Cs4BiPO5 (Cm)

This crystal was modelled from Cs4Sb2O5 (Cm) by replacing 50% of the Sb by Bi in an ordered pattern, then replacing Sb by P.

The geometry is from r2SCAN (VASP, 520 eV cutoff) under symmetry constraints. Single-point runs followed with the hybrid HSE06 (VASP). Values from PBEsol (VASP) follow a separate relaxation.

Computing times, on virtual CPUs of a shared Intel Xeon server
Method | k-points | One run
r2SCAN (VASP) | 4×4×3 | 7.6 min on 1 CPU
PBEsol (VASP) | 4×4×3 | 3 min on 1 CPU
HSE06 (VASP) | 3×3×2 | 3.6 min on 16 CPUs
DD-RSH-CAM (VASP) | 3×3×2 | 3.4 min on 16 CPUs
HSE06+BSE (VASP) | 4×4×3 | 23 min on 16 CPUs
One run is the wall time to compute the 11-atom cell from scratch, at fixed geometry with those k-points, plus any analysis of its bands, orbitals and charges, which differs between methods. One run of DD-RSH-CAM (VASP) leaves out the run for its permittivity. The time of a method with +BSE in its name includes its semilocal bands and screening, but not the run whose gap it borrows.

A machine-learned potential finds that this structure, once disturbed, distorts and gains at least 13 meV per atom. Spin-orbit coupling is left out of the properties listed below, though the crystal holds Bi. The formation energy's elemental references include orthorhombic P. Optical values are for the mean permittivity over polarisations, from direct transitions, broadened by 0.1 eV or more, and lack excitons, local fields and phonons. They have a k-mesh of their own (6×6×4), which can leave them a few per cent off. For HSE06 they come from the transitions of r2SCAN, all moved by the difference between the direct gaps, which can jump by a few tenths of an eV where that gap changes its k-point or its bands. The onset of absorption is not the band gap. In tests on known crystals, it was typically 23% too low in PBEsol and 8% too low in r2SCAN, but 9% too high with the hybrid HSE06.

data_Cs4BiPO5
_symmetry_space_group_name_H-M 'Cm'
_symmetry_Int_Tables_number 8
_cell_length_a 10.535
_cell_length_b 6.902
_cell_length_c 8.026
_cell_angle_alpha 90
_cell_angle_beta 101.22
_cell_angle_gamma 90
loop_
_atom_site_label
_atom_site_fract_x
_atom_site_fract_y
_atom_site_fract_z
O1 0.5754 0 0.9901
O2 0.0794 0.3163 0.2678
O3 0.3917 0.22 0.698
Bi1 0.3702 0 0.8574
P1 0.6379 0 0.1939
Cs1 0.9986 0 0.9961
Cs2 0.9822 0 0.4762
Cs3 0.3198 0 0.3493
Cs4 0.6623 0 0.6496

At 0 K, PBEsol finds a vibration that is very soft or unstable.

Band gap (eV): r2SCAN gives 2.08, HSE06 gives 2.70, PBEsol gives 1.89
Formation energy (eV/atom): r2SCAN gives −1.770, PBEsol gives −1.667
Volume per atom (Å³): r2SCAN gives 26.02, PBEsol gives 25.26
Onset of strong absorption (10 per μm), in eV: r2SCAN gives 2.22, HSE06 gives 2.81, PBEsol gives 2.02

In r2SCAN the gap is direct; the conduction edge is mainly Bi p and O p. The hybrid DD-RSH-CAM in the program VASP disagrees on the band gap, giving 3.72 eV. Excitons were added by the Bethe-Salpeter equation (HSE06+BSE, in VASP), on r2SCAN bands moved rigidly to the gap of HSE06. In tests, such excitons' binding energies lay 10 to 90% above those of published calculations. The ions are held still. In a polar crystal their screening weakens the real binding, at times severalfold if it is well under 1 eV. HSE06's gap is often 1 to 3 eV too narrow in a wide-gap crystal, and about 1 eV in a thin film, which puts the excitons too low by as much, and an index up to 15% too high. In HSE06+BSE, the lowest direct exciton's binding energy is 0.80 eV, the lowest bright exciton's energy is 1.90 eV and the onset of strong absorption is 1.79 eV. The binding energy counts from the smallest direct gap, and that exciton is bright.